Relaxed structures: SrZn5

In SrZn5, one Sr atom in 6 was replaced by K or Zr. All runs used one cell of 36 atoms, in which the atoms and the lattice relaxed.

SrZn5 (P6/mmm), relaxed in r2SCAN+D3(BJ):
{"group": "P6/mmm", "cell": {"a": 5.423, "c": 4.181}, "sites": [["Sr", "1a", 0, 0, 0], ["Zn", "2c", "1/3", "2/3", 0], ["Zn", "3g", 0, 0.5, 0.5]]}

SrZn5 (P6/mmm), relaxed in HSE06:
{"group": "P6/mmm", "cell": {"a": 5.551, "c": 4.296}, "sites": [["Sr", "1a", 0, 0, 0], ["Zn", "2c", "1/3", "2/3", 0], ["Zn", "3g", 0, 0.5, 0.5]]}

K substituting for Sr in SrZn5 (P6/mmm), 1 in 6, relaxed in r2SCAN:
{"group": "R-3m", "cell": {"a": 9.509, "c": 25.202}, "sites": [["K", "3a", 0, 0, 0], ["Sr", "3b", 0, 0, 0.5], ["Sr", "6c", 0, 0, 0.1646], ["Sr", "6c", 0, 0, 0.3332], ["Zn", "18f", 0, 0.33, 0], ["Zn", "18g", 0, 0.3338, 0.5], ["Zn", "18h", 0.0003, 0.5001, 0.0831], ["Zn", "18h", 0.0077, 0.5038, 0.4169], ["Zn", "18h", 0.0077, 0.5039, 0.2498]]}

K substituting for Sr in SrZn5 (P6/mmm), 1 in 6, relaxed in PBEsol:
{"group": "R-3m", "cell": {"a": 9.421, "c": 25.102}, "sites": [["K", "3a", 0, 0, 0], ["Sr", "3b", 0, 0, 0.5], ["Sr", "6c", 0, 0, 0.1646], ["Sr", "6c", 0, 0, 0.3332], ["Zn", "18f", 0, 0.3302, 0], ["Zn", "18g", 0, 0.3338, 0.5], ["Zn", "18h", 0.0003, 0.5001, 0.0831], ["Zn", "18h", 0.0079, 0.504, 0.4169], ["Zn", "18h", 0.0079, 0.504, 0.2498]]}

K substituting for Sr in SrZn5 (P6/mmm), 1 in 6, relaxed in r2SCAN+D3(BJ):
{"group": "R-3m", "cell": {"a": 9.414, "c": 25.065}, "sites": [["K", "3a", 0, 0, 0], ["Sr", "3b", 0, 0, 0.5], ["Sr", "6c", 0, 0, 0.1647], ["Sr", "6c", 0, 0, 0.3332], ["Zn", "18f", 0, 0.3296, 0], ["Zn", "18g", 0, 0.3338, 0.5], ["Zn", "18h", 0.0003, 0.5002, 0.083], ["Zn", "18h", 0.0073, 0.5037, 0.4169], ["Zn", "18h", 0.0074, 0.5037, 0.2498]]}

K substituting for Sr in SrZn5 (P6/mmm), 1 in 6, relaxed in HSE06:
{"group": "R-3m", "cell": {"a": 9.641, "c": 25.796}, "sites": [["K", "3a", 0, 0, 0], ["Sr", "3b", 0, 0, 0.5], ["Sr", "6c", 0, 0, 0.1646], ["Sr", "6c", 0, 0, 0.3332], ["Zn", "18f", 0, 0.3308, 0], ["Zn", "18g", 0, 0.3338, 0.5], ["Zn", "18h", 0.0007, 0.5003, 0.0832], ["Zn", "18h", 0.0099, 0.5049, 0.4169], ["Zn", "18h", 0.0104, 0.5052, 0.2499]]}

Zr substituting for Sr in SrZn5 (P6/mmm), 1 in 6, relaxed in r2SCAN:
{"group": "R-3m", "cell": {"a": 9.37, "c": 25.09}, "sites": [["Sr", "3b", 0, 0, 0.5], ["Sr", "6c", 0, 0, 0.1699], ["Sr", "6c", 0, 0, 0.3332], ["Zn", "18f", 0, 0.3146, 0], ["Zn", "18g", 0, 0.3328, 0.5], ["Zn", "18h", 0.0015, 0.5007, 0.0805], ["Zn", "18h", 0.0073, 0.5037, 0.7504], ["Zn", "18h", 0.01, 0.505, 0.5831], ["Zr", "3a", 0, 0, 0]]}

Zr substituting for Sr in SrZn5 (P6/mmm), 1 in 6, relaxed in PBEsol:
{"group": "R-3m", "cell": {"a": 9.284, "c": 24.999}, "sites": [["Sr", "3b", 0, 0, 0.5], ["Sr", "6c", 0, 0, 0.1696], ["Sr", "6c", 0, 0, 0.3332], ["Zn", "18f", 0, 0.3157, 0], ["Zn", "18g", 0, 0.3323, 0.5], ["Zn", "18h", 0.0012, 0.5006, 0.0806], ["Zn", "18h", 0.0073, 0.5037, 0.7504], ["Zn", "18h", 0.0095, 0.5047, 0.583], ["Zr", "3a", 0, 0, 0]]}

Zr substituting for Sr in SrZn5 (P6/mmm), 1 in 6, relaxed in r2SCAN+D3(BJ):
{"group": "R-3m", "cell": {"a": 9.285, "c": 24.945}, "sites": [["Sr", "3b", 0, 0, 0.5], ["Sr", "6c", 0, 0, 0.1699], ["Sr", "6c", 0, 0, 0.3332], ["Zn", "18f", 0, 0.3162, 0], ["Zn", "18g", 0, 0.3327, 0.5], ["Zn", "18h", 0.0013, 0.5007, 0.0807], ["Zn", "18h", 0.007, 0.5035, 0.7503], ["Zn", "18h", 0.0097, 0.5048, 0.5831], ["Zr", "3a", 0, 0, 0]]}

Zr substituting for Sr in SrZn5 (P6/mmm), 1 in 6, relaxed in HSE06:
{"group": "R-3m", "cell": {"a": 9.495, "c": 25.561}, "sites": [["Sr", "3b", 0, 0, 0.5], ["Sr", "6c", 0, 0, 0.1702], ["Sr", "6c", 0, 0, 0.3332], ["Zn", "18f", 0, 0.3131, 0], ["Zn", "18g", 0, 0.333, 0.5], ["Zn", "18h", 0.0017, 0.5008, 0.0803], ["Zn", "18h", 0.0081, 0.5041, 0.7504], ["Zn", "18h", 0.0113, 0.5056, 0.5831], ["Zr", "3a", 0, 0, 0]]}
